Relaxed structures: InAlO3

In InAlO3, a fraction x of the In atoms was replaced by Sc. Every composition used one cell of 10 atoms with 2 of these sites, and the atoms and the lattice relaxed.

ScInAl2O6 (R3), relaxed in LDA (VASP):
{"group": "R3", "cell": {"a": 5.07, "c": 13.12}, "sites": [["Al", "3a", 0, 0, 0.1478], ["Al", "3a", 0, 0, 0.6508], ["In", "3a", 0, 0, 0.8707], ["O", "9b", 0.0105, 0.3929, 0.4095], ["O", "9b", 0.0153, 0.6112, 0.9119], ["Sc", "3a", 0, 0, 0.3666]]}
